Relaxed structures: Sr4Ga3Ge

In Sr4Ga3Ge, one Sr atom in 16 (next to 5 Ga and 2 Ge) was replaced by Ca or La. All runs used one cell of 32 atoms, in which the atoms and the lattice relaxed.

Sr4Ga3Ge (Pmm2), relaxed in vdW-DF2 (VASP):
{"group": "Pmm2", "cell": {"a": 4.577, "b": 4.737, "c": 12.092}, "sites": [["Ga", "1a", 0, 0, 0.7085], ["Ga", "1b", 0, 0.5, 0.2095], ["Ga", "1c", 0.5, 0, 0.571], ["Ge", "1d", 0.5, 0.5, 0.0673], ["Sr", "1a", 0, 0, 0.0014], ["Sr", "1b", 0, 0.5, 0.4988], ["Sr", "1c", 0.5, 0, 0.2755], ["Sr", "1d", 0.5, 0.5, 0.7837]]}

Sr4Ga3Ge (Pmm2), relaxed in HSE06 (our DFT code):
{"group": "Pmm2", "cell": {"a": 4.366, "b": 4.748, "c": 11.988}, "sites": [["Ga", "1a", 0, 0, 0.698], ["Ga", "1b", 0, 0.5, 0.2014], ["Ga", "1c", 0.5, 0, 0.5832], ["Ge", "1d", 0.5, 0.5, 0.073], ["Sr", "1a", 0, 0, 0.0001], ["Sr", "1b", 0, 0.5, 0.4974], ["Sr", "1c", 0.5, 0, 0.2778], ["Sr", "1d", 0.5, 0.5, 0.7849]]}

Ca substituting for Sr (next to 5 Ga and 2 Ge) in Sr4Ga3Ge (Pmm2), 1 in 16, relaxed in r2SCAN (our DFT code):
{"group": "Fmm2", "cell": {"a": 9.452, "b": 17.375, "c": 23.619}, "sites": [["Ca", "4a", 0, 0, 0.9916], ["Ga", "4a", 0, 0, 0.3336], ["Ga", "4a", 0, 0, 0.8335], ["Ga", "8c", 0, 0.1248, 0.7755], ["Ga", "8c", 0, 0.1251, 0.2769], ["Ga", "8c", 0, 0.2497, 0.3338], ["Ga", "16e", 0.2474, 0.1237, 0.0225], ["Ge", "8b", 0.25, 0.25, 0.0882], ["Ge", "8d", 0.2475, 0, 0.0881], ["Sr", "4a", 0, 0, 0.4853], ["Sr", "8b", 0.25, 0.25, 0.2335], ["Sr", "8c", 0, 0.125, 0.624], ["Sr", "8c", 0, 0.1258, 0.1245], ["Sr", "8c", 0, 0.2497, 0.486], ["Sr", "8d", 0.2494, 0, 0.2329], ["Sr", "16e", 0.2463, 0.1239, 0.8769]]}

Ca substituting for Sr (next to 5 Ga and 2 Ge) in Sr4Ga3Ge (Pmm2), 1 in 16, relaxed in PBEsol (our DFT code):
{"group": "Fmm2", "cell": {"a": 9.274, "b": 17.234, "c": 23.476}, "sites": [["Ca", "4a", 0, 0, 0.9903], ["Ga", "4a", 0, 0, 0.3343], ["Ga", "4a", 0, 0, 0.835], ["Ga", "8c", 0, 0.1247, 0.7752], ["Ga", "8c", 0, 0.125, 0.276], ["Ga", "8c", 0, 0.2496, 0.3346], ["Ga", "16e", 0.2468, 0.1238, 0.0224], ["Ge", "8b", 0.25, 0.25, 0.0882], ["Ge", "8d", 0.2476, 0, 0.0882], ["Sr", "4a", 0, 0, 0.4848], ["Sr", "8b", 0.25, 0.25, 0.2329], ["Sr", "8c", 0, 0.1249, 0.6245], ["Sr", "8c", 0, 0.1257, 0.1251], ["Sr", "8c", 0, 0.2495, 0.4852], ["Sr", "8d", 0.2499, 0, 0.2325], ["Sr", "16e", 0.2468, 0.1239, 0.8774]]}

Ca substituting for Sr (next to 5 Ga and 2 Ge) in Sr4Ga3Ge (Pmm2), 1 in 16, relaxed in vdW-DF2 (VASP):
{"group": "Fmm2", "cell": {"a": 9.421, "b": 18.264, "c": 24.127}, "sites": [["Ca", "4a", 0, 0, 0.9917], ["Ga", "4a", 0, 0, 0.3393], ["Ga", "4a", 0, 0, 0.8412], ["Ga", "8c", 0, 0.1243, 0.7705], ["Ga", "8c", 0, 0.1251, 0.2713], ["Ga", "8c", 0, 0.2487, 0.34], ["Ga", "16e", 0.2454, 0.1229, 0.019], ["Ge", "8b", 0.25, 0.25, 0.0909], ["Ge", "8d", 0.2472, 0, 0.0898], ["Sr", "4a", 0, 0, 0.486], ["Sr", "8b", 0.25, 0.25, 0.2335], ["Sr", "8c", 0, 0.1249, 0.6236], ["Sr", "8c", 0, 0.1257, 0.1241], ["Sr", "8c", 0, 0.2489, 0.4875], ["Sr", "8d", 0.2496, 0, 0.2329], ["Sr", "16e", 0.2461, 0.1242, 0.8765]]}

Ca substituting for Sr (next to 5 Ga and 2 Ge) in Sr4Ga3Ge (Pmm2), 1 in 16, relaxed in HSE06 (our DFT code):
{"group": "Fmm2", "cell": {"a": 9.428, "b": 17.422, "c": 23.967}, "sites": [["Ca", "4a", 0, 0, 0.9908], ["Ga", "4a", 0, 0, 0.3342], ["Ga", "4a", 0, 0, 0.8331], ["Ga", "8c", 0, 0.1249, 0.7756], ["Ga", "8c", 0, 0.125, 0.2766], ["Ga", "8c", 0, 0.2495, 0.3341], ["Ga", "16e", 0.2474, 0.1238, 0.0232], ["Ge", "8b", 0.25, 0.25, 0.0877], ["Ge", "8d", 0.2477, 0, 0.0876], ["Sr", "4a", 0, 0, 0.4851], ["Sr", "8b", 0.25, 0.25, 0.2328], ["Sr", "8c", 0, 0.1249, 0.6243], ["Sr", "8c", 0, 0.1259, 0.1246], ["Sr", "8c", 0, 0.2496, 0.4858], ["Sr", "8d", 0.2483, 0, 0.2323], ["Sr", "16e", 0.2466, 0.124, 0.8775]]}

La substituting for Sr (next to 5 Ga and 2 Ge) in Sr4Ga3Ge (Pmm2), 1 in 16, relaxed in r2SCAN (our DFT code):
{"group": "Fmm2", "cell": {"a": 9.472, "b": 17.412, "c": 23.577}, "sites": [["Ga", "4a", 0, 0, 0.1616], ["Ga", "4a", 0, 0, 0.6683], ["Ga", "8c", 0, 0.124, 0.2248], ["Ga", "8c", 0, 0.1253, 0.7233], ["Ga", "8c", 0, 0.2494, 0.1666], ["Ga", "16e", 0.242, 0.1243, 0.9775], ["Ge", "8b", 0.25, 0.25, 0.4117], ["Ge", "8d", 0.245, 0, 0.912], ["La", "4a", 0, 0, 0.0101], ["Sr", "4a", 0, 0, 0.5137], ["Sr", "8b", 0.25, 0.25, 0.267], ["Sr", "8c", 0, 0.1249, 0.3766], ["Sr", "8c", 0, 0.1259, 0.8744], ["Sr", "8c", 0, 0.2497, 0.513], ["Sr", "8d", 0.2451, 0, 0.2668], ["Sr", "16e", 0.2478, 0.1249, 0.1238]]}

La substituting for Sr (next to 5 Ga and 2 Ge) in Sr4Ga3Ge (Pmm2), 1 in 16, relaxed in PBEsol (our DFT code):
{"group": "Fmm2", "cell": {"a": 9.298, "b": 17.249, "c": 23.429}, "sites": [["Ga", "4a", 0, 0, 0.1612], ["Ga", "4a", 0, 0, 0.6666], ["Ga", "8c", 0, 0.124, 0.2252], ["Ga", "8c", 0, 0.1252, 0.7241], ["Ga", "8c", 0, 0.2495, 0.1657], ["Ga", "16e", 0.24, 0.1243, 0.9776], ["Ge", "8b", 0.25, 0.25, 0.4118], ["Ge", "8d", 0.2444, 0, 0.912], ["La", "4a", 0, 0, 0.0113], ["Sr", "4a", 0, 0, 0.5142], ["Sr", "8b", 0.25, 0.25, 0.2674], ["Sr", "8c", 0, 0.1247, 0.3762], ["Sr", "8c", 0, 0.126, 0.8737], ["Sr", "8c", 0, 0.2495, 0.5139], ["Sr", "8d", 0.2463, 0, 0.2673], ["Sr", "16e", 0.248, 0.1248, 0.1232]]}

La substituting for Sr (next to 5 Ga and 2 Ge) in Sr4Ga3Ge (Pmm2), 1 in 16, relaxed in vdW-DF2 (VASP):
{"group": "Fmm2", "cell": {"a": 9.445, "b": 18.321, "c": 24.113}, "sites": [["Ga", "4a", 0, 0, 0.339], ["Ga", "4a", 0, 0, 0.8443], ["Ga", "8c", 0, 0.1245, 0.2705], ["Ga", "8c", 0, 0.1248, 0.77], ["Ga", "8c", 0, 0.2497, 0.8401], ["Ga", "16e", 0.2435, 0.1246, 0.0191], ["Ge", "8b", 0.25, 0.25, 0.0907], ["Ge", "8d", 0.245, 0, 0.0903], ["La", "4a", 0, 0, 0.992], ["Sr", "4a", 0, 0, 0.4865], ["Sr", "8b", 0.25, 0.25, 0.2334], ["Sr", "8c", 0, 0.1246, 0.6229], ["Sr", "8c", 0, 0.1266, 0.1251], ["Sr", "8c", 0, 0.2498, 0.4877], ["Sr", "8d", 0.2469, 0, 0.7333], ["Sr", "16e", 0.2492, 0.125, 0.8755]]}

La substituting for Sr (next to 5 Ga and 2 Ge) in Sr4Ga3Ge (Pmm2), 1 in 16, relaxed in HSE06 (our DFT code):
{"group": "Fmm2", "cell": {"a": 9.483, "b": 17.452, "c": 23.849}, "sites": [["Ga", "4a", 0, 0, 0.1617], ["Ga", "4a", 0, 0, 0.6694], ["Ga", "8c", 0, 0.1239, 0.2248], ["Ga", "8c", 0, 0.1257, 0.7233], ["Ga", "8c", 0, 0.2491, 0.1664], ["Ga", "16e", 0.2399, 0.1242, 0.9769], ["Ge", "8b", 0.25, 0.25, 0.4122], ["Ge", "8d", 0.2448, 0, 0.9125], ["La", "4a", 0, 0, 0.0097], ["Sr", "4a", 0, 0, 0.5133], ["Sr", "8b", 0.25, 0.25, 0.2676], ["Sr", "8c", 0, 0.1251, 0.3769], ["Sr", "8c", 0, 0.1261, 0.8745], ["Sr", "8c", 0, 0.2496, 0.5127], ["Sr", "8d", 0.2441, 0, 0.2677], ["Sr", "16e", 0.2474, 0.1251, 0.1232]]}
